Relaxed structures: MnFe2Si

In MnFe2Si, one Mn atom in 8 was replaced by In, Sb or Pb. All runs used one cell of 32 atoms, in which the atoms and the lattice relaxed.

In substituting for Mn in MnFe2Si (Fm-3m), 1 in 8, spin-polarized, relaxed in PBEsol:
{"group": "Fm-3m", "cell": {"a": 11.119}, "sites": [["Fe", "32f", 0.1259, 0.1259, 0.3741], ["Fe", "32f", 0.1296, 0.1296, 0.1296], ["In", "4a", 0, 0, 0], ["Mn", "4b", 0, 0, 0.5], ["Mn", "24d", 0, 0.25, 0.25], ["Si", "8c", 0.25, 0.25, 0.25], ["Si", "24e", 0, 0, 0.2557]]}

In substituting for Mn in MnFe2Si (Fm-3m), 1 in 8, spin-polarized, relaxed in r2SCAN (doubtful):
{"group": "Fm-3m", "cell": {"a": 11.209}, "sites": [["Fe", "32f", 0.1272, 0.1272, 0.3728], ["Fe", "32f", 0.129, 0.129, 0.129], ["In", "4a", 0, 0, 0], ["Mn", "4b", 0, 0, 0.5], ["Mn", "24d", 0, 0.25, 0.25], ["Si", "8c", 0.25, 0.25, 0.25], ["Si", "24e", 0, 0, 0.258]]}

Sb substituting for Mn in MnFe2Si (Fm-3m), 1 in 8, spin-polarized, relaxed in PBEsol:
{"group": "Fm-3m", "cell": {"a": 11.128}, "sites": [["Fe", "32f", 0.1262, 0.1262, 0.3738], ["Fe", "32f", 0.1271, 0.1271, 0.1271], ["Mn", "4b", 0, 0, 0.5], ["Mn", "24d", 0, 0.25, 0.25], ["Sb", "4a", 0, 0, 0], ["Si", "8c", 0.25, 0.25, 0.25], ["Si", "24e", 0, 0, 0.2589]]}

Pb substituting for Mn in MnFe2Si (Fm-3m), 1 in 8, spin-polarized, relaxed in PBEsol:
{"group": "Fm-3m", "cell": {"a": 11.158}, "sites": [["Fe", "32f", 0.1261, 0.1261, 0.3739], ["Fe", "32f", 0.13, 0.13, 0.13], ["Mn", "4b", 0, 0, 0.5], ["Mn", "24d", 0, 0.25, 0.25], ["Pb", "4a", 0, 0, 0], ["Si", "8c", 0.25, 0.25, 0.25], ["Si", "24e", 0, 0, 0.2593]]}

Pb substituting for Mn in MnFe2Si (Fm-3m), 1 in 8, spin-polarized, relaxed in r2SCAN (doubtful):
{"group": "Fm-3m", "cell": {"a": 11.262}, "sites": [["Fe", "32f", 0.1275, 0.1275, 0.3725], ["Fe", "32f", 0.1291, 0.1291, 0.1291], ["Mn", "4b", 0, 0, 0.5], ["Mn", "24d", 0, 0.25, 0.25], ["Pb", "4a", 0, 0, 0], ["Si", "8c", 0.25, 0.25, 0.25], ["Si", "24e", 0, 0, 0.2621]]}
